Tetragonal In2GaSn3 from first principles

This crystal was derived from GaSn (I-4m2; itself made from Sn by substitution) by replacing 66.7% of the Ga by In in an ordered pattern.

The geometry is from PBE (420 eV cutoff) under symmetry constraints. Values from the machine-learned potential PET-OMAD-S and r2SCAN follow a separate relaxation.

Computing times, on virtual CPUs of a shared Intel Xeon (Granite Rapids) server
Method | k-points | One run
PBE | 8×8×8 | 2.2 min on 1 CPU
r2SCAN | 8×8×8 | 1.7 min on 1 CPU
PET-OMAD-S | n/a | under 1 s on 1 CPU
One run is the wall time to compute the 6-atom cell from scratch, at fixed geometry with those k-points, plus any analysis of its bands, orbitals and charges, which differs between methods.

The density of states is a broadened average over interpolated bands, and can be 20% or more from the value at the Fermi level itself.

The crystal is tetragonal (I-4m2). Its primitive cell in fractional coordinates:
a, b, c = 5.815, 5.815, 6.303 Å; α, β, γ = 62.53°, 117.47°, 90°
In 0.9936 0.0064 0.9873
In 0.3397 0.6603 0.6794
Ga 0.6667 0.3333 0.3333
Sn 0.9167 0.5833 0.8333
Sn 0.2414 0.2586 0.4828
Sn 0.5919 0.9081 0.1838

Property | PBE | PET-OMAD-S | r2SCAN
Formation energy (eV/atom) | 0.077 | 0.042 | 0.118
Volume per atom (Å³) | 26.93 | 25.20 | 25.97
Density of states within 0.4 eV of E_F (states/eV per atom) | 0.58 | n/a | 0.53

It has no band gap in PBE, and the states at the Fermi level are mainly Sn p and In p.

At 0 K, PBE finds it unstable against strain. In PBE it is unstable against its elements.